Crystal record: HfZrSiP (P-6m2)

HfZrSiP was built from HfZrAsP (P-6m2) by replacing As by Si.

Method
We optimised the atoms and lattice with plane-wave r2SCAN in our DFT code, keeping the symmetry. We then ran RPA@r2SCAN (VASP) on the result. For comparison we relaxed it with the hybrid HISS (our DFT code) and PBEsol (our DFT code).

Computing times, on virtual CPUs of a shared AMD EPYC server
Method | k-points | One run
r2SCAN (our DFT code) | 13×13×3 | 76 s on 1 CPU
PBEsol (our DFT code) | 13×13×3 | 41 s on 1 CPU
rSCAN (VASP) | 13×13×3 | not given
TM (VASP) | 13×13×3 | not given
HISS (our DFT code) | 11×11×3 | 58 s on 8 CPUs
RPA@r2SCAN (VASP) | n/a | not given
One run is the wall time to compute the 8-atom cell from scratch, at fixed geometry with those k-points, plus any analysis of its bands, orbitals and charges, which differs between methods. The RPA's time for a cell covers about twenty starts of its program, on the primitive cell and several k-meshes, which count as one run.

The formation energy's elemental references include orthorhombic P. The RPA's numerical error is about 5 meV per atom in a crystal with a clear gap and 15 in one without, or at times three times that, so it doesn't resolve smaller differences. HISS tends to make a metal's bands too wide and its moments too large, so a GGA is often nearer to measurement. HISS is a doubly range-separated hybrid on PBE, with exact exchange only at middle range. The density of states is a broadened average over interpolated bands, and can be 20% or more from the value at the Fermi level itself.

Structure
The crystal is hexagonal (P-6m2). Its primitive cell in extended XYZ format, in Å:
8
Lattice="3.7221 0 0 -1.861 3.2234 0 0 0 12.746" pbc="T T T"
P 1.861 1.074 3.239
P 1.861 1.074 9.507
Si 0 0 0
Si 0 2.149 6.373
Zr 0 2.149 1.726
Zr 0 2.149 11.02
Hf 0 0 4.702
Hf 0 0 8.044

Properties
Formation energy (eV/atom): r2SCAN gives −1.058, PBEsol gives −1.022, RPA@r2SCAN gives −0.957
Volume per atom (Å³): r2SCAN gives 19.12, HISS gives 18.91, PBEsol gives 18.44
Bulk modulus (GPa): r2SCAN gives 129, PBEsol gives 134
Density of states at E_F (states/eV per atom): r2SCAN gives 0.59, HISS gives 0.44, PBEsol gives 0.66
Shear modulus (GPa): r2SCAN gives 65
Debye temperature from elasticity (K): r2SCAN gives 374

It has no band gap in r2SCAN, and the states at the Fermi level are mainly Zr d and Hf d. It has none in HISS either.

Stability
At 0 K, PBEsol finds no imaginary vibration at the zone centre.